Monoclinic Zn2In4SeS7 from first principles

This crystal was modelled from ZnIn2S4 (R3m) by replacing 12.5% of the S by Se in an ordered pattern.

Method
The geometry is from rev-vdW-DF2 (VASP, 450 eV cutoff) under symmetry constraints. Single-point runs followed with the hybrid HSE06+D3(BJ) (VASP). Values from the machine-learned potential MACE-MPA-0+D3(BJ) follow a separate relaxation.

Computing times, on virtual CPUs of a shared Intel Xeon server
Method | k-points | One run
rev-vdW-DF2 (VASP) | 7×4×2 | 5.4 min on 12 CPUs
r2SCAN+D3(BJ) (VASP) | 7×4×2 | 8.1 min on 8 CPUs
SCAN+rVV10 (VASP) | 7×4×2 | 15 min on 8 CPUs
r2SCANh (VASP) | 4×2×1 | 4.1 min on 12 CPUs
HSE06+D3(BJ) (VASP) | 4×2×1 | 5.6 min on 12 CPUs
MACE-MPA-0+D3(BJ) | n/a | under 1 s on 1 CPU
One run is the wall time to compute the 14-atom cell from scratch, at fixed geometry with those k-points, plus any analysis of its bands, orbitals and charges, which differs between methods.

The formation energy's elemental references include the S8 molecule.

Structure
data_Zn2In4SeS7
_symmetry_space_group_name_H-M 'Pm'
_symmetry_Int_Tables_number 6
_cell_length_a 6.772
_cell_length_b 3.911
_cell_length_c 12.655
_cell_angle_alpha 90
_cell_angle_beta 100.27
_cell_angle_gamma 90
loop_
_atom_site_label
_atom_site_fract_x
_atom_site_fract_y
_atom_site_fract_z
Se1 0.0913 0 0.2783
S1 0.6002 0.5 0.2958
S2 0.8517 0.5 0.0537
S3 0.3501 0 0.056
S4 0.0277 0.5 0.5813
S5 0.527 0 0.5796
S6 0.9346 0 0.8038
S7 0.4358 0.5 0.8054
Zn1 0.002 0 0.0076
Zn2 0.5039 0.5 0.015
In1 0.2363 0 0.7038
In2 0.7333 0.5 0.7024
In3 0.9614 0.5 0.384
In4 0.4607 0 0.3813

Properties
Method | Band gap (eV) | Formation energy (eV/atom) | Volume per atom (Å³) | Bulk modulus (GPa)
rev-vdW-DF2 | 0.33 | −0.652 | 23.56 | n/a
HSE06+D3(BJ) | 1.17 | n/a | n/a | n/a
MACE-MPA-0+D3(BJ) | n/a | −0.647 | 23.16 | 50

In rev-vdW-DF2 the gap is direct in this ordered cell; the valence edge is mainly S p.

Stability
At 0 K, MACE-MPA-0+D3(BJ) finds no imaginary vibration in a supercell of 56 atoms.